Relaxed structures: Mg5ZnO6

Biaxial strain was applied to Mg5ZnO6 in the (001) plane. Positive strain is tensile. Indices refer to the conventional cell of the ordered crystal (C2/m). On the cubic axes of the simpler crystal in which Mg and Zn aren't told apart, (001) is of the type {331}. The atoms and the rest of the lattice relaxed, so that the only stress is the imposed one.

Mg5ZnO6 (C2/m), relaxed in PBE (VASP):
{"group": "C2/m", "cell": {"a": 13.13, "b": 3.017, "c": 6.028, "beta": 103.26}, "sites": [["Mg", "2d", 0, 0.5, 0.5], ["Mg", "4i", 0.1657, 0, 0.8331], ["Mg", "4i", 0.1667, 0, 0.3332], ["O", "4i", 0.0001, 0, 0.2565], ["O", "4i", 0.1665, 0.5, 0.5832], ["O", "4i", 0.1687, 0.5, 0.0845], ["Zn", "2b", 0, 0.5, 0]]}

Mg5ZnO6 (C2/m), -2% biaxial strain in the (001) plane, relaxed in PBE (VASP):
{"group": "C2/m", "cell": {"a": 12.867, "b": 2.957, "c": 6.082, "beta": 103.02}, "sites": [["Mg", "2d", 0, 0.5, 0.5], ["Mg", "4i", 0.1655, 0, 0.833], ["Mg", "4i", 0.1667, 0, 0.3335], ["O", "4i", 0.0003, 0, 0.2577], ["O", "4i", 0.1668, 0.5, 0.5836], ["O", "4i", 0.1685, 0.5, 0.0843], ["Zn", "2b", 0, 0.5, 0]]}

Mg5ZnO6 (C2/m), -1% biaxial strain in the (001) plane, relaxed in PBE (VASP):
{"group": "C2/m", "cell": {"a": 12.998, "b": 2.987, "c": 6.054, "beta": 103.14}, "sites": [["Mg", "2d", 0, 0.5, 0.5], ["Mg", "4i", 0.1656, 0, 0.8331], ["Mg", "4i", 0.1667, 0, 0.3333], ["O", "4i", 0.0002, 0, 0.2571], ["O", "4i", 0.1666, 0.5, 0.5834], ["O", "4i", 0.1686, 0.5, 0.0844], ["Zn", "2b", 0, 0.5, 0]]}

Mg5ZnO6 (C2/m), +1% biaxial strain in the (001) plane, relaxed in PBE (VASP):
{"group": "C2/m", "cell": {"a": 13.261, "b": 3.047, "c": 6.003, "beta": 103.39}, "sites": [["Mg", "2d", 0, 0.5, 0.5], ["Mg", "4i", 0.1657, 0, 0.8332], ["Mg", "4i", 0.1667, 0, 0.333], ["O", "4i", 0, 0, 0.744], ["O", "4i", 0.1664, 0.5, 0.583], ["O", "4i", 0.1688, 0.5, 0.0846], ["Zn", "2b", 0, 0.5, 0]]}

Mg5ZnO6 (C2/m), +2% biaxial strain in the (001) plane, relaxed in PBE (VASP):
{"group": "C2/m", "cell": {"a": 13.392, "b": 3.077, "c": 5.981, "beta": 103.53}, "sites": [["Mg", "2d", 0, 0.5, 0.5], ["Mg", "4i", 0.1658, 0, 0.8332], ["Mg", "4i", 0.1667, 0, 0.3329], ["O", "4i", 0.0001, 0, 0.7446], ["O", "4i", 0.1662, 0.5, 0.5827], ["O", "4i", 0.1689, 0.5, 0.0847], ["Zn", "2b", 0, 0.5, 0]]}

Mg5ZnO6 (C2/m), +2% biaxial strain in the (001) plane, other dimensions held, relaxed in PBE (VASP):
{"group": "C2/m", "cell": {"a": 13.392, "b": 3.077, "c": 6.034, "beta": 103.51}, "sites": [["Mg", "2d", 0, 0.5, 0.5], ["Mg", "4i", 0.1658, 0, 0.8332], ["Mg", "4i", 0.1666, 0, 0.3329], ["O", "4i", 0.0001, 0, 0.7444], ["O", "4i", 0.1663, 0.5, 0.5829], ["O", "4i", 0.1688, 0.5, 0.0846], ["Zn", "2b", 0, 0.5, 0]]}
